Relaxed structures: K4HgP2

In K4HgP2, every Hg atom was replaced by Be, Zn or Cd. Each began in the structure of K4HgP2, and the atoms and the lattice relaxed within its symmetry.

K4BeP2 (R-3m), relaxed in PBE (VASP):
{"group": "R-3m", "cell": {"a": 5.603, "c": 25.276}, "sites": [["Be", "3a", 0, 0, 0], ["K", "6c", 0, 0, 0.2087], ["K", "6c", 0, 0, 0.3773], ["P", "6c", 0, 0, 0.079]]}

K4ZnP2 (R-3m), relaxed in PBE (VASP):
{"group": "R-3m", "cell": {"a": 5.675, "c": 26.316}, "sites": [["K", "6c", 0, 0, 0.2084], ["K", "6c", 0, 0, 0.3858], ["P", "6c", 0, 0, 0.0845], ["Zn", "3a", 0, 0, 0]]}

K4CdP2 (R-3m), relaxed in PBE (VASP):
{"group": "R-3m", "cell": {"a": 5.723, "c": 27.313}, "sites": [["Cd", "3a", 0, 0, 0], ["K", "6c", 0, 0, 0.2078], ["K", "6c", 0, 0, 0.3934], ["P", "6c", 0, 0, 0.0887]]}
